Relaxed structures: Ru2PtNiAl4

Films of Ru2PtNiAl4 with (11-20) faces were cut to different thicknesses. Each has the bulk's composition, and bare surfaces. Indices refer to the conventional cell of the ordered crystal (R-3m). On the cubic axes of the simpler crystal in which Ni and Pt aren't told apart, (11-20) is of the type {110}. The in-plane lattice was held at the bulk's, and all atoms relaxed.

Ru2PtNiAl4 (R-3m), relaxed in r2SCAN+rVV10:
{"group": "R-3m", "cell": {"a": 4.182, "c": 20.52}, "sites": [["Al", "6c", 0, 0, 0.1218], ["Al", "6c", 0, 0, 0.3725], ["Ni", "3a", 0, 0, 0], ["Pt", "3b", 0, 0, 0.5], ["Ru", "6c", 0, 0, 0.2505]]}

The (11-20) surface of Ru2PtNiAl4 (R-3m), 4.2 Å film, relaxed in r2SCAN:
16
Lattice="7.2698 0.0015 0 -2.4182 6.8455 0 0 0 15.0932" pbc="T T F"
Al 6.073 0.868 6.433
Al -1.221 5.979 6.433
Pt 3.635 0.001 6.49
Al 3.635 2.595 6.458
Al 1.216 4.252 6.458
Ru 1.17 1.702 6.591
Ni -1.209 3.423 6.645
Ru 3.682 5.145 6.591
Ni 0 0 8.448
Ru 4.891 1.722 8.502
Ru -0.039 5.125 8.502
Al 2.425 0.83 8.635
Pt 2.426 3.423 8.603
Al 2.426 6.017 8.635
Al -0.012 2.556 8.66
Al 4.864 4.291 8.66

The (11-20) surface of Ru2PtNiAl4 (R-3m), 4.2 Å film, relaxed in PBEsol:
16
Lattice="7.2566 0 0 -2.4152 6.837 0 0 0 15.0932" pbc="T T F"
Al 6.065 0.867 6.413
Al 3.626 2.595 6.436
Al 1.216 4.242 6.436
Al -1.223 5.97 6.413
Pt 3.628 0 6.498
Ru 1.174 1.696 6.608
Ru 3.667 5.141 6.608
Ni -1.208 3.419 6.658
Ni 0 0 8.435
Ru 4.875 1.723 8.486
Ru -0.034 5.114 8.486
Pt 2.421 3.419 8.595
Al 2.423 0.823 8.657
Al -0.016 2.551 8.681
Al 4.857 4.286 8.681
Al 2.418 6.014 8.657

The (11-20) surface of Ru2PtNiAl4 (R-3m), 4.2 Å film, relaxed in r2SCAN+rVV10:
16
Lattice="7.2536 0.0014 0 -2.4129 6.8305 0 0 0 15.0932" pbc="T T F"
Al 6.059 0.868 6.425
Al 3.628 2.59 6.449
Al 1.212 4.242 6.449
Al -1.218 5.964 6.425
Pt 3.627 0.001 6.496
Ru 1.168 1.697 6.594
Ni -1.206 3.415 6.649
Ru 3.672 5.135 6.594
Ni 0 0 8.444
Ru 4.879 1.72 8.499
Ru -0.038 5.112 8.499
Al 2.419 0.827 8.645
Pt 2.42 3.416 8.597
Al 2.422 6.005 8.645
Al -0.011 2.549 8.668
Al 4.852 4.283 8.668

The (11-20) surface of Ru2PtNiAl4 (R-3m), 6.3 Å film, relaxed in r2SCAN:
24
Lattice="7.2698 0.0015 0 -2.4182 6.8455 0 0 0 17.1864" pbc="T T F"
Al 3.669 2.59 6.413
Al 1.183 4.257 6.413
Al 6.08 0.883 6.485
Al -1.229 5.964 6.485
Pt 3.635 0.001 6.562
Ru 1.196 1.711 6.558
Ru 3.656 5.136 6.558
Ni -1.209 3.423 6.661
Ni 0 0 8.593
Al 2.353 0.839 8.593
Ru 4.857 1.74 8.593
Al -0.012 2.521 8.593
Pt 2.426 3.423 8.593
Al 4.864 4.326 8.593
Ru -0.005 5.107 8.593
Al 2.499 6.008 8.593
Ni -1.209 3.423 10.525
Pt 3.635 0.001 10.625
Ru 1.196 1.711 10.629
Ru 3.656 5.136 10.629
Al 6.08 0.883 10.702
Al -1.229 5.964 10.702
Al 3.669 2.59 10.774
Al 1.183 4.257 10.774

The (11-20) surface of Ru2PtNiAl4 (R-3m), 6.3 Å film, relaxed in PBEsol:
24
Lattice="7.2566 0 0 -2.4152 6.837 0 0 0 17.1864" pbc="T T F"
Al 3.662 2.587 6.405
Al 1.179 4.25 6.405
Al 6.071 0.881 6.477
Al -1.23 5.956 6.477
Pt 3.628 0 6.563
Ru 1.2 1.708 6.565
Ru 3.642 5.129 6.565
Ni -1.208 3.419 6.668
Ni 0 0 8.593
Al 2.352 0.833 8.593
Ru 4.844 1.738 8.593
Al -0.013 2.516 8.593
Pt 2.421 3.419 8.593
Al 4.855 4.321 8.593
Ru -0.003 5.099 8.593
Al 2.489 6.004 8.593
Ni -1.208 3.419 10.518
Pt 3.628 0 10.624
Ru 1.2 1.708 10.621
Ru 3.642 5.129 10.621
Al 6.071 0.881 10.71
Al -1.23 5.956 10.71
Al 3.662 2.587 10.782
Al 1.179 4.25 10.782

The (11-20) surface of Ru2PtNiAl4 (R-3m), 6.3 Å film, relaxed in r2SCAN+rVV10:
24
Lattice="7.2536 0.0014 0 -2.4129 6.8305 0 0 0 17.1864" pbc="T T F"
Al 3.661 2.585 6.41
Al 1.18 4.247 6.41
Al 6.066 0.882 6.482
Al -1.225 5.95 6.482
Pt 3.627 0.001 6.565
Ru 1.194 1.706 6.561
Ru 3.647 5.126 6.561
Ni -1.206 3.415 6.664
Ni 0 0 8.593
Al 2.348 0.836 8.593
Ru 4.845 1.736 8.593
Al -0.013 2.516 8.593
Pt 2.42 3.416 8.593
Al 4.853 4.316 8.593
Ru -0.004 5.096 8.593
Al 2.493 5.996 8.593
Ni -1.206 3.415 10.522
Pt 3.627 0.001 10.621
Ru 1.194 1.706 10.626
Ru 3.647 5.126 10.626
Al 6.066 0.882 10.705
Al -1.225 5.95 10.705
Al 3.661 2.585 10.777
Al 1.18 4.247 10.777

The (11-20) surface of Ru2PtNiAl4 (R-3m), 8.4 Å film, relaxed in r2SCAN:
32
Lattice="7.2698 0.0015 0 -2.4182 6.8455 0 0 0 19.2796" pbc="T T F"
Al 3.661 2.589 6.401
Al 1.191 4.258 6.401
Pt 3.635 0.001 6.543
Al 6.08 0.877 6.467
Al -1.229 5.97 6.467
Ru 1.187 1.714 6.564
Ru 3.664 5.133 6.564
Ni -1.209 3.423 6.667
Ni 0 0 8.621
Al 2.363 0.835 8.566
Ru 4.858 1.732 8.612
Al -0.025 2.534 8.596
Pt 2.426 3.423 8.624
Al 4.877 4.313 8.596
Ru -0.006 5.115 8.612
Al 2.488 6.012 8.566
Pt 3.635 0.001 10.655
Al 6.086 0.89 10.683
Ru 1.203 1.692 10.667
Al 3.697 2.59 10.714
Ni -1.209 3.423 10.658
Al 1.154 4.257 10.714
Ru 3.649 5.155 10.667
Al -1.235 5.957 10.683
Ni 0 0 12.612
Ru 4.874 1.71 12.716
Pt 2.426 3.423 12.737
Ru -0.022 5.137 12.716
Al -0.02 2.547 12.813
Al 4.871 4.3 12.813
Al 2.4 0.835 12.878
Al 2.452 6.012 12.878

The (11-20) surface of Ru2PtNiAl4 (R-3m), 8.4 Å film, relaxed in PBEsol:
32
Lattice="7.2566 0 0 -2.4152 6.837 0 0 0 19.2796" pbc="T T F"
Al 3.653 2.587 6.383
Al 1.188 4.25 6.383
Pt 3.628 0 6.55
Al 6.073 0.874 6.451
Al -1.231 5.963 6.451
Ru 1.19 1.712 6.579
Ru 3.651 5.125 6.579
Ni -1.208 3.419 6.679
Ni 0 0 8.62
Al 2.36 0.831 8.578
Ru 4.844 1.73 8.602
Al -0.027 2.528 8.609
Pt 2.421 3.419 8.621
Al 4.868 4.309 8.609
Ru -0.002 5.108 8.602
Al 2.482 6.006 8.578
Pt 3.628 0 10.659
Al 6.076 0.89 10.671
Ru 1.205 1.689 10.678
Al 3.689 2.588 10.702
Ni -1.208 3.419 10.659
Al 1.152 4.249 10.702
Ru 3.636 5.148 10.678
Al -1.234 5.947 10.671
Ni 0 0 12.601
Ru 4.859 1.706 12.701
Pt 2.421 3.419 12.73
Ru -0.018 5.131 12.701
Al -0.024 2.545 12.828
Al 4.865 4.292 12.828
Al 2.396 0.832 12.896
Al 2.445 6.005 12.896

The (11-20) surface of Ru2PtNiAl4 (R-3m), 8.4 Å film, relaxed in r2SCAN+rVV10:
32
Lattice="7.2536 0.0014 0 -2.4129 6.8305 0 0 0 19.2796" pbc="T T F"
Al 3.654 2.584 6.397
Al 1.187 4.248 6.397
Al 6.066 0.877 6.464
Al -1.225 5.955 6.464
Pt 3.627 0.001 6.551
Ru 1.185 1.71 6.57
Ru 3.655 5.122 6.57
Ni -1.206 3.415 6.674
Ni 0 0 8.622
Al 2.358 0.833 8.571
Ru 4.846 1.728 8.612
Al -0.026 2.528 8.6
Pt 2.42 3.416 8.624
Al 4.866 4.304 8.6
Ru -0.006 5.104 8.612
Al 2.482 5.999 8.571
Pt 3.627 0.001 10.656
Al 6.073 0.889 10.679
Ru 1.201 1.688 10.668
Al 3.689 2.584 10.709
Ni -1.206 3.415 10.658
Al 1.152 4.248 10.709
Ru 3.64 5.144 10.668
Al -1.232 5.943 10.679
Ni 0 0 12.606
Ru 4.862 1.707 12.71
Pt 2.42 3.416 12.729
Ru -0.021 5.125 12.71
Al -0.019 2.54 12.816
Al 4.86 4.292 12.816
Al 2.394 0.833 12.882
Al 2.447 5.999 12.882

The (11-20) surface of Ru2PtNiAl4 (R-3m), 10.5 Å film, relaxed in r2SCAN:
40
Lattice="7.2698 0.0015 0 -2.4182 6.8455 0 0 0 21.3728" pbc="T T F"
Al 6.08 0.874 6.449
Al 3.659 2.588 6.38
Al 1.193 4.259 6.38
Al -1.228 5.973 6.449
Pt 3.635 0.001 6.544
Ru 1.184 1.714 6.572
Ru 3.667 5.132 6.572
Ni -1.209 3.423 6.668
Ni 0 0 8.636
Al 2.369 0.832 8.562
Ru 4.862 1.73 8.618
Al -0.03 2.537 8.588
Pt 2.426 3.423 8.618
Al 4.881 4.31 8.588
Ru -0.01 5.117 8.618
Al 2.483 6.015 8.562
Pt 3.635 0.001 10.686
Al 6.097 0.882 10.686
Ru 1.204 1.702 10.686
Al 3.699 2.589 10.686
Ni -1.209 3.423 10.686
Al 1.153 4.258 10.686
Ru 3.648 5.145 10.686
Al -1.245 5.965 10.686
Ni 0 0 12.737
Al 2.369 0.832 12.811
Ru 4.862 1.73 12.755
Al -0.03 2.537 12.785
Pt 2.426 3.423 12.755
Al 4.881 4.31 12.785
Ru -0.01 5.117 12.755
Al 2.483 6.015 12.811
Ni -1.209 3.423 14.705
Pt 3.635 0.001 14.829
Ru 1.184 1.714 14.801
Ru 3.667 5.132 14.801
Al 6.08 0.874 14.924
Al -1.228 5.973 14.924
Al 3.659 2.588 14.993
Al 1.193 4.259 14.993

The (11-20) surface of Ru2PtNiAl4 (R-3m), 10.5 Å film, relaxed in PBEsol:
40
Lattice="7.2566 0 0 -2.4152 6.837 0 0 0 21.3728" pbc="T T F"
Al 6.072 0.872 6.441
Al 3.652 2.586 6.373
Al 1.189 4.251 6.373
Al -1.231 5.965 6.441
Pt 3.628 0 6.551
Ru 1.187 1.712 6.584
Ru 3.654 5.125 6.584
Ni -1.208 3.419 6.675
Ni 0 0 8.639
Al 2.365 0.828 8.569
Ru 4.848 1.726 8.617
Al -0.032 2.533 8.595
Pt 2.421 3.419 8.619
Al 4.874 4.304 8.595
Ru -0.006 5.111 8.617
Al 2.477 6.009 8.569
Pt 3.628 0 10.686
Al 6.086 0.881 10.686
Ru 1.207 1.7 10.686
Al 3.692 2.585 10.686
Ni -1.208 3.419 10.686
Al 1.149 4.252 10.686
Ru 3.635 5.137 10.686
Al -1.245 5.956 10.686
Ni 0 0 12.734
Al 2.365 0.828 12.804
Ru 4.848 1.726 12.756
Al -0.032 2.533 12.777
Pt 2.421 3.419 12.753
Al 4.874 4.304 12.777
Ru -0.006 5.111 12.756
Al 2.477 6.009 12.804
Ni -1.208 3.419 14.698
Pt 3.628 0 14.822
Ru 1.187 1.712 14.788
Ru 3.654 5.125 14.788
Al 6.072 0.872 14.931
Al -1.231 5.965 14.931
Al 3.652 2.586 15
Al 1.189 4.251 15

The (11-20) surface of Ru2PtNiAl4 (R-3m), 10.5 Å film, relaxed in r2SCAN+rVV10:
40
Lattice="7.2536 0.0014 0 -2.4129 6.8305 0 0 0 21.3728" pbc="T T F"
Al 6.066 0.874 6.449
Al 3.651 2.583 6.379
Al 1.19 4.249 6.379
Al -1.225 5.958 6.449
Pt 3.627 0.001 6.553
Ru 1.183 1.71 6.579
Ru 3.658 5.122 6.579
Ni -1.206 3.415 6.675
Ni 0 0 8.639
Al 2.363 0.83 8.567
Ru 4.85 1.726 8.621
Al -0.03 2.531 8.593
Pt 2.42 3.416 8.621
Al 4.871 4.301 8.593
Ru -0.009 5.106 8.621
Al 2.478 6.002 8.567
Pt 3.627 0.001 10.686
Al 6.083 0.88 10.686
Ru 1.202 1.698 10.686
Al 3.69 2.583 10.686
Ni -1.206 3.415 10.686
Al 1.151 4.249 10.686
Ru 3.639 5.133 10.686
Al -1.243 5.952 10.686
Ni 0 0 12.733
Al 2.363 0.83 12.806
Ru 4.85 1.726 12.752
Al -0.03 2.531 12.78
Pt 2.42 3.416 12.752
Al 4.871 4.301 12.78
Ru -0.009 5.106 12.752
Al 2.478 6.002 12.806
Ni -1.206 3.415 14.698
Pt 3.627 0.001 14.82
Ru 1.183 1.71 14.793
Ru 3.658 5.122 14.793
Al 6.066 0.874 14.923
Al -1.225 5.958 14.923
Al 3.651 2.583 14.993
Al 1.19 4.249 14.993
